Relaxed structures: YCo2In

In YCo2In, one In atom in 8 was replaced by Al, Ag or Cd. All runs used one cell of 32 atoms, in which the atoms and the lattice relaxed.

Al substituting for In in YCo2In (Pmma), 1 in 8, spin-polarized, relaxed in r2SCAN:
{"group": "Fmm2", "cell": {"a": 9.919, "b": 16.075, "c": 14.422}, "sites": [["Al", "4a", 0, 0, 0.8376], ["Co", "8c", 0, 0.1227, 0.9541], ["Co", "8c", 0, 0.1254, 0.4596], ["Co", "8d", 0.1247, 0, 0.5005], ["Co", "8d", 0.1254, 0, 0.9979], ["Co", "16e", 0.1245, 0.249, 0.9996], ["Co", "16e", 0.2456, 0.1251, 0.5409], ["In", "4a", 0, 0, 0.3242], ["In", "8b", 0.25, 0.25, 0.175], ["In", "8c", 0, 0.2487, 0.3245], ["In", "8d", 0.2494, 0, 0.1756], ["Y", "8c", 0, 0.1223, 0.651], ["Y", "8c", 0, 0.1253, 0.1433], ["Y", "16e", 0.248, 0.1237, 0.8533]]}

Al substituting for In in YCo2In (Pmma), 1 in 8, spin-polarized, relaxed in PBEsol:
{"group": "Fmm2", "cell": {"a": 9.889, "b": 15.756, "c": 14.006}, "sites": [["Al", "4a", 0, 0, 0.8387], ["Co", "8c", 0, 0.1233, 0.9481], ["Co", "8c", 0, 0.1251, 0.458], ["Co", "8d", 0.1251, 0, 0.5003], ["Co", "8d", 0.126, 0, 0.9981], ["Co", "16e", 0.1239, 0.2494, 0], ["Co", "16e", 0.2481, 0.1253, 0.5445], ["In", "4a", 0, 0, 0.3254], ["In", "8b", 0.25, 0.25, 0.1744], ["In", "8c", 0, 0.2482, 0.3248], ["In", "8d", 0.2492, 0, 0.6752], ["Y", "8c", 0, 0.1232, 0.645], ["Y", "8c", 0, 0.1243, 0.1376], ["Y", "16e", 0.2481, 0.1239, 0.8586]]}

Ag substituting for In in YCo2In (Pmma), 1 in 8, spin-polarized, relaxed in r2SCAN:
{"group": "Fmm2", "cell": {"a": 9.929, "b": 15.992, "c": 14.544}, "sites": [["Ag", "4a", 0, 0, 0.82], ["Co", "8c", 0, 0.1241, 0.9601], ["Co", "8c", 0, 0.1255, 0.4587], ["Co", "8d", 0.1242, 0, 0.9997], ["Co", "8d", 0.1249, 0, 0.4996], ["Co", "16e", 0.125, 0.2496, 0.0001], ["Co", "16e", 0.2472, 0.1249, 0.5407], ["In", "4a", 0, 0, 0.3248], ["In", "8b", 0.25, 0.25, 0.1754], ["In", "8c", 0, 0.2496, 0.3252], ["In", "8d", 0.2467, 0, 0.6759], ["Y", "8c", 0, 0.1236, 0.1456], ["Y", "8c", 0, 0.1238, 0.6486], ["Y", "16e", 0.2451, 0.1219, 0.8536]]}

Ag substituting for In in YCo2In (Pmma), 1 in 8, spin-polarized, relaxed in PBEsol:
{"group": "Fmm2", "cell": {"a": 9.873, "b": 15.742, "c": 14.092}, "sites": [["Ag", "4a", 0, 0, 0.8206], ["Co", "8c", 0, 0.1246, 0.9582], ["Co", "8c", 0, 0.1249, 0.4564], ["Co", "8d", 0.1233, 0, 0.9996], ["Co", "8d", 0.1254, 0, 0.4989], ["Co", "16e", 0.1255, 0.2499, 0.4996], ["Co", "16e", 0.249, 0.1248, 0.5439], ["In", "4a", 0, 0, 0.3252], ["In", "8b", 0.25, 0.25, 0.1745], ["In", "8c", 0, 0.2488, 0.3261], ["In", "8d", 0.2457, 0, 0.6753], ["Y", "8c", 0, 0.1241, 0.1417], ["Y", "8c", 0, 0.1246, 0.6422], ["Y", "16e", 0.246, 0.1226, 0.8586]]}

Cd substituting for In in YCo2In (Pmma), 1 in 8, spin-polarized, relaxed in r2SCAN:
{"group": "Fmm2", "cell": {"a": 9.951, "b": 16.012, "c": 14.555}, "sites": [["Cd", "4a", 0, 0, 0.8226], ["Co", "8c", 0, 0.1244, 0.9596], ["Co", "8c", 0, 0.1253, 0.4586], ["Co", "8d", 0.1243, 0, 0.0002], ["Co", "8d", 0.1252, 0, 0.4995], ["Co", "16e", 0.1249, 0.2499, 0.0001], ["Co", "16e", 0.2495, 0.1249, 0.5409], ["In", "4a", 0, 0, 0.3247], ["In", "8b", 0.25, 0.25, 0.1752], ["In", "8c", 0, 0.2489, 0.8247], ["In", "8d", 0.2479, 0, 0.6761], ["Y", "8c", 0, 0.1243, 0.1459], ["Y", "8c", 0, 0.1246, 0.6459], ["Y", "16e", 0.2491, 0.1243, 0.8544]]}

Cd substituting for In in YCo2In (Pmma), 1 in 8, spin-polarized, relaxed in PBEsol:
{"group": "Fmm2", "cell": {"a": 9.899, "b": 15.747, "c": 14.118}, "sites": [["Cd", "4a", 0, 0, 0.8227], ["Co", "8c", 0, 0.1246, 0.9583], ["Co", "8c", 0, 0.1251, 0.455], ["Co", "8d", 0.124, 0, 0.0001], ["Co", "8d", 0.1251, 0, 0.4994], ["Co", "16e", 0.1254, 0.2499, 0.4997], ["Co", "16e", 0.2498, 0.1248, 0.0441], ["In", "4a", 0, 0, 0.3253], ["In", "8b", 0.25, 0.25, 0.1743], ["In", "8c", 0, 0.2493, 0.8259], ["In", "8d", 0.2473, 0, 0.675], ["Y", "8c", 0, 0.1246, 0.1418], ["Y", "8c", 0, 0.1251, 0.64], ["Y", "16e", 0.2493, 0.1243, 0.8594]]}
